Computed properties of Fe5Co3Ni2 (P4/mmm)

This crystal was derived from Fe5Co3Pt2 (P4/mmm; itself made from CoFe by substitution) by replacing Pt by Ni.

How was it computed?
PBEsol: plane-wave DFT (VASP), gave the structure
PET-OMat-S: machine-learned potential, relaxed for itself
LDA: all-electron DFT (FLEUR), at the PBEsol geometry

Computing times, on virtual CPUs of a shared server
Method | k-points | One run
PBEsol (VASP) | 11×11×2 | not given
LDA (FLEUR) | 11×11×2 | 10 min on 4 CPUs
PET-OMat-S | n/a | under 1 s on 1 CPU
One run is the wall time to compute the 10-atom cell from scratch, at fixed geometry with those k-points, plus any analysis of its bands, orbitals and charges, which differs between methods.

Bulk Fe5Co3Ni2 was computed with parallel spins. At its relaxed geometry under PBEsol, one antiparallel start ends about 165 meV per magnetic atom higher, and no other order was tried.

Where are the atoms?
The crystal is tetragonal, P4/mmm (No. 123), with a = 2.680 Å, c = 15.314 Å. Its sites are Fe 2g (0, 0, 0.2079), 1a (0, 0, 0), 2g (0, 0, 0.4028); Co 2h (1/2, 1/2, 0.3067), 1d (1/2, 1/2, 1/2); Ni 2h (1/2, 1/2, 0.1049).

What does the calculation predict?
Property | Method and value
Formation energy (eV/atom) | PBEsol gives 0.023, PET-OMat-S gives −0.008
Spin moment per atom (μB) | PBEsol gives 2.00, LDA gives 1.95
Volume per atom (Å³) | PBEsol gives 11.00, PET-OMat-S gives 11.44
Bulk modulus (GPa) | PET-OMat-S gives 161

It has no band gap in PBEsol, and the states at the Fermi level are mainly Fe d and Co d. Local-orbital PBE in the program CP2K has no result, as it didn't converge within the allowed steps.

What has been measured?
A sample of this composition has been made, with a cell that fits Im-3m (Raanaei et al. (n.d.)).

What is known of its stability?
At 0 K, PET-OMat-S finds no imaginary vibration at the zone centre. In PBEsol it is unstable against its elements.